Relaxed structures: TaCrC

Biaxial strain was applied to TaCrC in the (11-20) plane. Positive strain is tensile. The atoms and the rest of the lattice relaxed, so that the only stress is the imposed one.

TaCrC (P3m1), relaxed in HSE06 (our DFT code):
{"group": "P3m1", "cell": {"a": 2.99, "c": 4.495}, "sites": [["C", "1a", 0, 0, 0.0264], ["Cr", "1b", "1/3", "2/3", 0.2357], ["Ta", "1c", "2/3", "1/3", 0.738]]}

TaCrC (P3m1), -0.75% biaxial strain in the (11-20) plane, relaxed in r2SCAN (our DFT code):
{"group": "Cm", "cell": {"a": 5.158, "b": 3.013, "c": 4.5, "beta": 90.0}, "sites": [["C", "2a", 0.0003, 0, 0.0242], ["Cr", "2a", 0.3334, 0, 0.2384], ["Ta", "2a", 0.1663, 0.5, 0.7373]]}

TaCrC (P3m1), -0.75% biaxial strain in the (11-20) plane, relaxed in PBEsol (our DFT code):
{"group": "Cm", "cell": {"a": 5.131, "b": 2.997, "c": 4.48, "beta": 90.0}, "sites": [["C", "2a", 0.0002, 0, 0.0247], ["Cr", "2a", 0.3336, 0, 0.2381], ["Ta", "2a", 0.1662, 0.5, 0.7372]]}

TaCrC (P3m1), +0.75% biaxial strain in the (11-20) plane, relaxed in r2SCAN (our DFT code):
{"group": "Cm", "cell": {"a": 5.236, "b": 2.988, "c": 4.568, "beta": 90.0}, "sites": [["C", "2a", 0.0003, 0, 0.9759], ["Cr", "2a", 0.1667, 0.5, 0.7633], ["Ta", "2a", 0.333, 0, 0.2608]]}

TaCrC (P3m1), +0.75% biaxial strain in the (11-20) plane, relaxed in PBEsol (our DFT code):
{"group": "Cm", "cell": {"a": 5.209, "b": 2.973, "c": 4.548, "beta": 90.0}, "sites": [["C", "2a", 0.0002, 0, 0.9755], ["Cr", "2a", 0.1668, 0.5, 0.7636], ["Ta", "2a", 0.3329, 0, 0.2609]]}

TaCrC (P3m1), +1.5% biaxial strain in the (11-20) plane, relaxed in r2SCAN (our DFT code):
{"group": "Cm", "cell": {"a": 5.275, "b": 2.977, "c": 4.602, "beta": 90.0}, "sites": [["C", "2a", 0.0006, 0, 0.976], ["Cr", "2a", 0.1666, 0.5, 0.7641], ["Ta", "2a", 0.3328, 0, 0.2599]]}

TaCrC (P3m1), +1.5% biaxial strain in the (11-20) plane, relaxed in PBEsol (our DFT code):
{"group": "Cm", "cell": {"a": 5.247, "b": 2.962, "c": 4.582, "beta": 90.0}, "sites": [["C", "2a", 0.0005, 0, 0.9756], ["Cr", "2a", 0.167, 0.5, 0.7645], ["Ta", "2a", 0.3326, 0, 0.2599]]}

TaCrC (P3m1), +1.5% biaxial strain in the (11-20) plane, relaxed in AM05 (VASP):
{"group": "Cm", "cell": {"a": 5.24, "b": 2.958, "c": 4.578, "beta": 90.0}, "sites": [["C", "2a", 0.0005, 0, 0.9754], ["Cr", "2a", 0.1669, 0.5, 0.7647], ["Ta", "2a", 0.3326, 0, 0.2598]]}

TaCrC (P3m1), +1.5% biaxial strain in the (11-20) plane, relaxed in HSE06 (our DFT code):
{"group": "Cm", "cell": {"a": 5.257, "b": 2.967, "c": 4.562, "beta": 90.0}, "sites": [["C", "2a", 0.0008, 0, 0.9738], ["Cr", "2a", 0.1664, 0.5, 0.7662], ["Ta", "2a", 0.3329, 0, 0.2599]]}

TaCrC (P3m1), +1.5% biaxial strain in the (11-20) plane, other dimensions held, relaxed in r2SCAN (our DFT code):
{"group": "Cm", "cell": {"a": 5.275, "b": 3.0, "c": 4.602, "beta": 90.0}, "sites": [["C", "2a", 0.0004, 0, 0.9763], ["Cr", "2a", 0.1666, 0.5, 0.7647], ["Ta", "2a", 0.333, 0, 0.259]]}

TaCrC (P3m1), +1.5% biaxial strain in the (11-20) plane, other dimensions held, relaxed in PBEsol (our DFT code):
{"group": "Cm", "cell": {"a": 5.247, "b": 2.985, "c": 4.582, "beta": 90.0}, "sites": [["C", "2a", 0.0003, 0, 0.9759], ["Cr", "2a", 0.1668, 0.5, 0.7651], ["Ta", "2a", 0.3328, 0, 0.259]]}
